Crystal record: Y2CuAs2 (P63/mmc)

The starting structure is a calculated one from the Alexandria database (agm002269012).

How was it computed?
Our DFT code relaxed the cell in r2SCAN, with our DFT code's soft PAW datasets, plane waves to 500 eV, Gaussian smearing of 0.1 eV. A copy was also relaxed with PBEsol (our DFT code) and the machine-learned potential PET-MAD-S 1.6.

Computing times, on virtual CPUs of a shared AMD EPYC server
Method | k-points | One run
r2SCAN (our DFT code) | 9×9×2 | 42 s on 1 CPU
r2SCAN (GPAW) | 9×9×2 | not given
PBEsol (our DFT code) | 9×9×2 | 24 s on 1 CPU
r2SCAN (our DFT code, second run) | 9×9×2 | 45 s on 1 CPU
HSE06 (our DFT code) | 9×9×2 | 41 s on 6 CPUs
PET-MAD-S 1.6 | n/a | under 1 s on 1 CPU
One run is the wall time to compute the 10-atom cell from scratch, at fixed geometry with those k-points, plus any analysis of its bands, orbitals and charges, which differs between methods.

The density of states is a broadened average over interpolated bands, and can be 20% or more from the value at the Fermi level itself.

Where are the atoms?
data_Y2CuAs2
_symmetry_space_group_name_H-M 'P63/mmc'
_symmetry_Int_Tables_number 194
_cell_length_a 4.105
_cell_length_b 4.105
_cell_length_c 14.372
_cell_angle_alpha 90
_cell_angle_beta 90
_cell_angle_gamma 120
loop_
_atom_site_label
_atom_site_fract_x
_atom_site_fract_y
_atom_site_fract_z
Cu1 0 0 0.25
As1 0 0 0
As2 0.3333 0.6667 0.25
Y1 0.6667 0.3333 0.1106

What is known of its stability?
At 0 K, PBEsol finds no imaginary vibration at the zone centre.

What does the calculation predict?
Property | Method and value
Formation energy (eV/atom) | r2SCAN gives −1.366, PBEsol gives −1.226, PET-MAD-S 1.6 gives −1.346
Volume per atom (Å³) | r2SCAN gives 20.98, PBEsol gives 20.30, PET-MAD-S 1.6 gives 21.11
Bulk modulus (GPa) | PBEsol gives 97, PET-MAD-S 1.6 gives 82
Density of states at E_F (states/eV per atom) | r2SCAN gives 0.34, PBEsol gives 0.34
Shear modulus (GPa) | PBEsol gives 60, PET-MAD-S 1.6 gives 50

It has no band gap in r2SCAN, and the states at the Fermi level are mainly Y d. It has none in HSE06 either. With 12×12×3 k-points in place of 9×9×2, r2SCAN gives a density of states at E_F of 0.31 states/eV per atom.